Al3SbAs2 (P3m1)

Al3SbAs2 was modelled from Ga3PAs2 (P3m1; itself made from GaAs by substitution) by replacing P by Sb, then replacing Ga by Al.

Structure relaxed by PBE in the program VASP. Also run on that structure: the hybrid PBE0 (VASP) and r2SCAN (GPAW). Relaxed separately: the machine-learned potential PET-OMAD-S.

Computing times, on virtual CPUs of a shared server
Method | k-points | One run
PBE (VASP) | 7×7×2 | not given
r2SCAN (GPAW) | 7×7×2 | 88 s on 2 CPUs
PBE0 (VASP) | 4×4×1 | not given
PET-OMAD-S | n/a | under 1 s on 1 CPU
One run is the wall time to compute the 6-atom cell from scratch, at fixed geometry with those k-points, plus any analysis of its bands, orbitals and charges, which differs between methods.

The crystal is trigonal (P3m1). Its primitive cell in fractional coordinates:
a, b, c = 4.171, 4.171, 10.232 Å; α, β, γ = 90°, 90°, 120°
Sb 0 0 0.7519
Al 0 0 0.0142
Al 0.6667 0.3333 0.6516
Al 0.3333 0.6667 0.3332
As 0.6667 0.3333 0.4089
As 0.3333 0.6667 0.0901

Property | Method and value
Band gap (eV) | PBE gives 0.58, PBE0 gives 2.04, r2SCAN gives 1.07
Formation energy (eV/atom) | PBE gives −0.345, PET-OMAD-S gives −0.297
Volume per atom (Å³) | PBE gives 25.70, PET-OMAD-S gives 24.87
Bulk modulus (GPa) | PET-OMAD-S gives 61
Harmonic-mean electron mass (m_e) | PBE gives 0.092, r2SCAN gives 0.122
Harmonic-mean hole mass (m_e) | PBE gives 0.22, r2SCAN gives 0.25

In PBE the gap is direct; the valence edge is mainly Sb p; the conduction edge is mainly As s and Al s.

At 0 K, PET-OMAD-S finds no imaginary vibration in a supercell of 24 atoms.